Relaxed structures from a DFT study of GaAs (F-43m) with Mg on 1.56% of the Ga sites (3.4×10²⁰ cm⁻³); periodic array of neutral dopants, at the undoped r2SCAN lattice

They can include metastable forms, forms that only their symmetry keeps from distorting, and reference structures, such as a clean host or a free molecule. Many lattices were held, and may come from another functional.

A doped cell (64 As, 63 Ga and 1 Mg atoms), relaxed in r2SCAN on the undoped crystal's lattice:
128
Lattice="0 11.336 11.336 11.336 0 11.336 11.336 11.336 0" pbc="T T T"
Mg 0 0 0
Ga 2.839 2.839 0.027
Ga 5.668 5.668 0.003
Ga 8.497 8.497 0.027
As 4.262 4.262 1.417
As 7.073 7.073 1.417
As 1.461 1.461 1.461
As 9.875 9.875 1.461
Ga 2.839 0.027 2.839
Ga 0.027 2.839 2.839
Ga 5.667 2.835 2.835
Ga 2.835 5.667 2.835
Ga 8.501 5.669 2.835
Ga 5.669 8.501 2.835
Ga 11.309 8.497 2.839
Ga 8.497 11.309 2.839
As 12.752 9.92 4.241
As 9.92 12.752 4.241
As 4.262 1.417 4.262
As 1.417 4.262 4.262
As 7.085 4.251 4.251
As 4.251 7.085 4.251
As 9.919 7.073 4.263
As 7.073 9.919 4.263
Ga 5.668 0.003 5.668
Ga 2.835 2.835 5.667
Ga 8.501 2.835 5.669
Ga 0.003 5.668 5.668
Ga 5.668 5.668 5.668
Ga 11.333 5.668 5.668
Ga 2.835 8.501 5.669
Ga 8.501 8.501 5.667
Ga 14.165 8.507 5.663
Ga 5.668 11.333 5.668
Ga 11.336 11.336 5.659
Ga 8.507 14.165 5.663
As 7.073 1.417 7.073
As 4.251 4.251 7.085
As 9.919 4.263 7.073
As 1.417 7.073 7.073
As 7.085 7.085 7.085
As 12.754 7.084 7.084
As 4.263 9.919 7.073
As 9.92 9.92 7.084
As 15.588 9.918 7.084
As 7.084 12.754 7.084
As 12.752 12.752 7.084
As 9.918 15.588 7.084
Ga 8.497 0.027 8.497
Ga 5.669 2.835 8.501
Ga 11.309 2.839 8.497
Ga 2.835 5.669 8.501
Ga 8.501 5.667 8.501
Ga 14.165 5.663 8.507
Ga 0.027 8.497 8.497
Ga 5.667 8.501 8.501
Ga 11.336 8.5 8.5
Ga 17.009 8.507 8.507
Ga 2.839 11.309 8.497
Ga 8.5 11.336 8.5
Ga 14.172 11.336 8.5
Ga 5.663 14.165 8.507
Ga 11.336 14.172 8.5
Ga 8.507 17.009 8.507
As 9.875 1.461 9.875
As 12.752 4.241 9.92
As 7.073 4.263 9.919
As 4.263 7.073 9.919
As 9.92 7.084 9.92
As 15.588 7.084 9.918
As 1.461 9.875 9.875
As 7.084 9.92 9.92
As 12.753 9.919 9.919
As 18.431 9.92 9.92
As 4.241 12.752 9.92
As 9.919 12.753 9.919
As 15.588 12.752 9.92
As 7.084 15.588 9.918
As 12.752 15.588 9.92
As 9.92 18.431 9.92
Ga 8.497 2.839 11.309
Ga 5.668 5.668 11.333
Ga 11.336 5.659 11.336
Ga 2.839 8.497 11.309
Ga 8.5 8.5 11.336
Ga 14.172 8.5 11.336
Ga 5.659 11.336 11.336
Ga 11.336 11.336 11.336
Ga 17.013 11.336 11.336
Ga 8.5 14.172 11.336
Ga 14.172 14.172 11.336
Ga 11.336 17.013 11.336
As 9.92 4.241 12.752
As 7.084 7.084 12.754
As 12.752 7.084 12.752
As 4.241 9.92 12.752
As 9.919 9.919 12.753
As 15.588 9.92 12.752
As 7.084 12.752 12.752
As 12.753 12.753 12.753
As 18.431 12.752 12.752
As 9.92 15.588 12.752
As 15.588 15.588 12.754
As 12.752 18.431 12.752
Ga 8.507 5.663 14.165
Ga 5.663 8.507 14.165
Ga 11.336 8.5 14.172
Ga 8.5 11.336 14.172
Ga 14.172 11.336 14.172
Ga 11.336 14.172 14.172
Ga 17.009 14.165 14.165
Ga 14.165 17.009 14.165
As 9.918 7.084 15.588
As 7.084 9.918 15.588
As 12.752 9.92 15.588
As 9.92 12.752 15.588
As 15.588 12.754 15.588
As 12.754 15.588 15.588
As 18.422 15.586 15.586
As 15.586 18.422 15.586
Ga 8.507 8.507 17.009
Ga 11.336 11.336 17.013
Ga 14.165 14.165 17.009
Ga 17.004 17.004 17.004
As 9.92 9.92 18.431
As 12.752 12.752 18.431
As 15.586 15.586 18.422
As 18.422 18.422 18.422
